Relaxed structures: SnAs

In SnAs, a fraction x of the Sn atoms was replaced by Y. Every composition used one cell of 8 atoms with 4 of these sites, and the atoms and the lattice relaxed.

SnAs (Fm-3m), relaxed in r2SCAN (VASP):
{"group": "Fm-3m", "cell": {"a": 5.754}, "sites": [["As", "4b", 0, 0, 0.5], ["Sn", "4a", 0, 0, 0]]}

YSn3As4 (Pm-3m), relaxed in PBEsol (VASP):
{"group": "Pm-3m", "cell": {"a": 5.751}, "sites": [["As", "1b", 0.5, 0.5, 0.5], ["As", "3d", 0, 0, 0.5], ["Sn", "3c", 0, 0.5, 0.5], ["Y", "1a", 0, 0, 0]]}

YSn3As4 (Pm-3m), relaxed in LDA (GPAW):
{"group": "Pm-3m", "cell": {"a": 5.698}, "sites": [["As", "1b", 0.5, 0.5, 0.5], ["As", "3d", 0, 0, 0.5], ["Sn", "3c", 0, 0.5, 0.5], ["Y", "1a", 0, 0, 0]]}

YSnAs2 (P4/mmm), relaxed in r2SCAN (VASP):
{"group": "P4/mmm", "cell": {"a": 4.086, "c": 5.915}, "sites": [["As", "1b", 0, 0, 0.5], ["As", "1c", 0.5, 0.5, 0], ["Sn", "1d", 0.5, 0.5, 0.5], ["Y", "1a", 0, 0, 0]]}

YSnAs2 (P4/mmm), relaxed in PBEsol (VASP):
{"group": "P4/mmm", "cell": {"a": 4.042, "c": 5.883}, "sites": [["As", "1b", 0, 0, 0.5], ["As", "1c", 0.5, 0.5, 0], ["Sn", "1d", 0.5, 0.5, 0.5], ["Y", "1a", 0, 0, 0]]}

YSnAs2 (P4/mmm), relaxed in LDA (GPAW):
{"group": "P4/mmm", "cell": {"a": 4.005, "c": 5.826}, "sites": [["As", "1b", 0, 0, 0.5], ["As", "1c", 0.5, 0.5, 0], ["Sn", "1d", 0.5, 0.5, 0.5], ["Y", "1a", 0, 0, 0]]}

Y3SnAs4 (Pm-3m), relaxed in PBEsol (VASP):
{"group": "Pm-3m", "cell": {"a": 5.767}, "sites": [["As", "1a", 0, 0, 0], ["As", "3c", 0, 0.5, 0.5], ["Sn", "1b", 0.5, 0.5, 0.5], ["Y", "3d", 0, 0, 0.5]]}

Y3SnAs4 (Pm-3m), relaxed in LDA (GPAW):
{"group": "Pm-3m", "cell": {"a": 5.712}, "sites": [["As", "1a", 0, 0, 0], ["As", "3c", 0, 0.5, 0.5], ["Sn", "1b", 0.5, 0.5, 0.5], ["Y", "3d", 0, 0, 0.5]]}

YAs (Fm-3m), relaxed in r2SCAN (VASP):
{"group": "Fm-3m", "cell": {"a": 5.824}, "sites": [["As", "4b", 0, 0, 0.5], ["Y", "4a", 0, 0, 0]]}
